Relaxed structures: ScFe2Ga4

Hydrostatic pressure was applied to ScFe2Ga4. The atoms and the lattice relaxed at each pressure.

ScFe2Ga4 (I4/mmm), at 2 GPa, spin-polarized, relaxed in PBEsol (VASP):
{"group": "I4/mmm", "cell": {"a": 6.268, "c": 4.946}, "sites": [["Fe", "4d", 0, 0.5, 0.25], ["Ga", "8h", 0.2001, 0.2001, 0.5], ["Sc", "2a", 0, 0, 0]]}

ScFe2Ga4 (I4/mmm), at 4 GPa, spin-polarized, relaxed in PBEsol (VASP):
{"group": "I4/mmm", "cell": {"a": 6.238, "c": 4.923}, "sites": [["Fe", "4d", 0, 0.5, 0.25], ["Ga", "8h", 0.2001, 0.2001, 0.5], ["Sc", "2a", 0, 0, 0]]}

ScFe2Ga4 (I4/mmm), at 6 GPa, spin-polarized, relaxed in PBEsol (VASP):
{"group": "I4/mmm", "cell": {"a": 6.21, "c": 4.901}, "sites": [["Fe", "4d", 0, 0.5, 0.25], ["Ga", "8h", 0.2, 0.2, 0.5], ["Sc", "2a", 0, 0, 0]]}

ScFe2Ga4 (I4/mmm), at 8 GPa, spin-polarized, relaxed in PBEsol (VASP):
{"group": "I4/mmm", "cell": {"a": 6.184, "c": 4.881}, "sites": [["Fe", "4d", 0, 0.5, 0.25], ["Ga", "8h", 0.1999, 0.1999, 0.5], ["Sc", "2a", 0, 0, 0]]}
